Relaxed structures: InGa3As4

In InGa3As4, every As atom was replaced by P or Sb. Each began in the structure of InGa3As4, and the atoms and the lattice relaxed within its symmetry.

InGa3As4 (P-43m), relaxed in r2SCAN (VASP):
{"group": "P-43m", "cell": {"a": 5.78}, "sites": [["As", "4e", 0.2595, 0.2595, 0.7405], ["Ga", "3c", 0, 0.5, 0.5], ["In", "1a", 0, 0, 0]]}

InGa3As4 (P-43m), relaxed in SG4 (VASP):
{"group": "P-43m", "cell": {"a": 5.759}, "sites": [["As", "4e", 0.2597, 0.2597, 0.7403], ["Ga", "3c", 0, 0.5, 0.5], ["In", "1a", 0, 0, 0]]}

InGa3As4 (P-43m), relaxed in WC (Quantum ESPRESSO):
{"group": "P-43m", "cell": {"a": 5.766}, "sites": [["As", "4e", 0.2595, 0.2595, 0.7405], ["Ga", "3c", 0, 0.5, 0.5], ["In", "1a", 0, 0, 0]]}

InGa3As4 (P-43m), relaxed in SCAN (GPAW):
{"group": "P-43m", "cell": {"a": 5.775}, "sites": [["As", "4e", 0.2588, 0.2588, 0.7412], ["Ga", "3c", 0, 0.5, 0.5], ["In", "1a", 0, 0, 0]]}

InGa3As4 (P-43m), relaxed in PBEsol0 (VASP):
{"group": "P-43m", "cell": {"a": 5.719}, "sites": [["As", "4e", 0.2593, 0.2593, 0.7407], ["Ga", "3c", 0, 0.5, 0.5], ["In", "1a", 0, 0, 0]]}

InGa3As4 (P-43m), relaxed in HSE06 (VASP):
{"group": "P-43m", "cell": {"a": 5.787}, "sites": [["As", "4e", 0.2591, 0.2591, 0.7409], ["Ga", "3c", 0, 0.5, 0.5], ["In", "1a", 0, 0, 0]]}

InGa3P4 (P-43m), relaxed in r2SCAN (VASP):
{"group": "P-43m", "cell": {"a": 5.564}, "sites": [["Ga", "3c", 0, 0.5, 0.5], ["In", "1a", 0, 0, 0], ["P", "4e", 0.2602, 0.2602, 0.7398]]}

InGa3P4 (P-43m), relaxed in SG4 (VASP):
{"group": "P-43m", "cell": {"a": 5.535}, "sites": [["Ga", "3c", 0, 0.5, 0.5], ["In", "1a", 0, 0, 0], ["P", "4e", 0.2604, 0.2604, 0.7396]]}

InGa3P4 (P-43m), relaxed in WC (Quantum ESPRESSO):
{"group": "P-43m", "cell": {"a": 5.56}, "sites": [["Ga", "3c", 0, 0.5, 0.5], ["In", "1a", 0, 0, 0], ["P", "4e", 0.2601, 0.2601, 0.7399]]}

InGa3P4 (P-43m), relaxed in SCAN (GPAW):
{"group": "P-43m", "cell": {"a": 5.575}, "sites": [["Ga", "3c", 0, 0.5, 0.5], ["In", "1a", 0, 0, 0], ["P", "4e", 0.2592, 0.2592, 0.7408]]}

InGa3P4 (P-43m), relaxed in PBEsol0 (VASP):
{"group": "P-43m", "cell": {"a": 5.52}, "sites": [["Ga", "3c", 0, 0.5, 0.5], ["In", "1a", 0, 0, 0], ["P", "4e", 0.26, 0.26, 0.74]]}

InGa3P4 (P-43m), relaxed in HSE06 (VASP):
{"group": "P-43m", "cell": {"a": 5.569}, "sites": [["Ga", "3c", 0, 0.5, 0.5], ["In", "1a", 0, 0, 0], ["P", "4e", 0.2599, 0.2599, 0.7401]]}

InGa3Sb4 (P-43m), relaxed in r2SCAN (VASP):
{"group": "P-43m", "cell": {"a": 6.241}, "sites": [["Ga", "3c", 0, 0.5, 0.5], ["In", "1a", 0, 0, 0], ["Sb", "4e", 0.2582, 0.2582, 0.7418]]}

InGa3Sb4 (P-43m), relaxed in SG4 (VASP):
{"group": "P-43m", "cell": {"a": 6.208}, "sites": [["Ga", "3c", 0, 0.5, 0.5], ["In", "1a", 0, 0, 0], ["Sb", "4e", 0.2584, 0.2584, 0.7416]]}

InGa3Sb4 (P-43m), relaxed in WC (Quantum ESPRESSO):
{"group": "P-43m", "cell": {"a": 6.219}, "sites": [["Ga", "3c", 0, 0.5, 0.5], ["In", "1a", 0, 0, 0], ["Sb", "4e", 0.2583, 0.2583, 0.7417]]}

InGa3Sb4 (P-43m), relaxed in SCAN (GPAW):
{"group": "P-43m", "cell": {"a": 6.206}, "sites": [["Ga", "3c", 0, 0.5, 0.5], ["In", "1a", 0, 0, 0], ["Sb", "4e", 0.258, 0.258, 0.742]]}

InGa3Sb4 (P-43m), relaxed in PBEsol0 (VASP):
{"group": "P-43m", "cell": {"a": 6.164}, "sites": [["Ga", "3c", 0, 0.5, 0.5], ["In", "1a", 0, 0, 0], ["Sb", "4e", 0.258, 0.258, 0.742]]}

InGa3Sb4 (P-43m), relaxed in HSE06 (VASP):
{"group": "P-43m", "cell": {"a": 6.239}, "sites": [["Ga", "3c", 0, 0.5, 0.5], ["In", "1a", 0, 0, 0], ["Sb", "4e", 0.2579, 0.2579, 0.7421]]}

InGa3P4 (P-43m), held on the lattice of InGa3As4, relaxed in r2SCAN (VASP):
{"group": "P-43m", "cell": {"a": 5.78}, "sites": [["Ga", "3c", 0, 0.5, 0.5], ["In", "1a", 0, 0, 0], ["P", "4e", 0.2594, 0.2594, 0.7407]]}

InGa3P4 (P-43m), held on the lattice of InGa3As4, relaxed in PBEsol (VASP):
{"group": "P-43m", "cell": {"a": 5.769}, "sites": [["Ga", "3c", 0, 0.5, 0.5], ["In", "1a", 0, 0, 0], ["P", "4e", 0.2593, 0.2593, 0.7407]]}

InGa3P4 (P-43m), held on the lattice of InGa3As4, relaxed in SG4 (VASP):
{"group": "P-43m", "cell": {"a": 5.759}, "sites": [["Ga", "3c", 0, 0.5, 0.5], ["In", "1a", 0, 0, 0], ["P", "4e", 0.2595, 0.2595, 0.7405]]}

InGa3P4 (P-43m), held on the lattice of InGa3As4, relaxed in WC (Quantum ESPRESSO):
{"group": "P-43m", "cell": {"a": 5.766}, "sites": [["Ga", "3c", 0, 0.5, 0.5], ["In", "1a", 0, 0, 0], ["P", "4e", 0.2593, 0.2593, 0.7407]]}

InGa3P4 (P-43m), held on the lattice of InGa3As4, relaxed in SCAN (GPAW):
{"group": "P-43m", "cell": {"a": 5.775}, "sites": [["Ga", "3c", 0, 0.5, 0.5], ["In", "1a", 0, 0, 0], ["P", "4e", 0.2587, 0.2587, 0.7413]]}

InGa3P4 (P-43m), held on the lattice of InGa3As4, relaxed in PBEsol0 (VASP):
{"group": "P-43m", "cell": {"a": 5.719}, "sites": [["Ga", "3c", 0, 0.5, 0.5], ["In", "1a", 0, 0, 0], ["P", "4e", 0.2592, 0.2592, 0.7408]]}

InGa3P4 (P-43m), held on the lattice of InGa3As4, relaxed in HSE06 (VASP):
{"group": "P-43m", "cell": {"a": 5.779}, "sites": [["Ga", "3c", 0, 0.5, 0.5], ["In", "1a", 0, 0, 0], ["P", "4e", 0.259, 0.259, 0.741]]}
